Trigonal NdFe12B6 from first principles

The starting structure is Materials Project mp-641957.

Method
VASP relaxed the atoms and the lattice in PBE, with PBE PAW potentials (B, Fe_pv, Nd_3), a 520 eV cutoff, Gaussian smearing of 0.1 eV and 5×5×5 k-points along the computed cell's own vectors. The spins are collinear and spin–orbit coupling is left out, so no moment has an orbital part. An atom's moment is the part within a sphere round it, so the atoms' moments needn't add up to the cell's. In a test, such moments on V to Ni lay typically 0.2 to 0.4 μB from measured ordered moments.

Computing times, on virtual CPUs of a shared server
Method | k-points | Work | Runs | Total CPU time
PBE (VASP) | 5×5×5 | 1 cell of 19 atoms, relaxed | 4 | 16 h
A total includes any relaxation, mostly from another method's geometry, and further runs for band edges, spin states, other properties or references, whose cells and meshes can differ.

The 4f electrons of Nd are frozen in the core, as in Nd³⁺, so no computed moment includes theirs. By Hund's rules the free ion has 3.27 μB, from spin and orbit together, and a crystal's field can lower that. The PBE formation energy is against the pure elements, each relaxed by the same method, and has no fitted corrections. In a test on known compounds, such values lay typically 0.05 eV per atom from measured enthalpies, and over 0.18 in one case of ten. It doesn't show whether the crystal is stable against other compounds.

Results
Property | Method and value
Net spin moment of the 19-atom cell, without the 4f electrons of Nd | PBE gives 19.24 μB
Formation energy | PBE gives −0.283 eV/atom
Volume | PBE gives 10.41 Å³ per atom

In PBE the state given has parallel spins, and no gap or one of under 0.1 eV. Its spins started with sizes of 3 μB on Fe. The crystal was first relaxed from a start with parallel spins, and one other pattern of signs was then tried at that geometry. That ended with much the same moments as the first. An order that wasn't tried may lie lower. The relaxation kept the symmetry of the atoms and their starting spins. Any distortions of under 0.02 Å were then averaged out.

Structure
The crystal is trigonal, R-3m (No. 166, hexagonal axes), with a = 9.588 Å, c = 7.455 Å. These and the sites are of the conventional cell, and the computed one has 19 atoms.

Element | Site | Position | Spin moment in PBE, without the 4f electrons of Nd (μB)
B | 18h | 0.1812, 0.3624, 0.0497 | −0.13
Fe | 18g | 0, 0.3695, 1/2 | 1.30
Fe | 18h | 0.0892, 0.1784, 0.3666 | 2.12
Nd | 3a | 0, 0, 0 | −0.14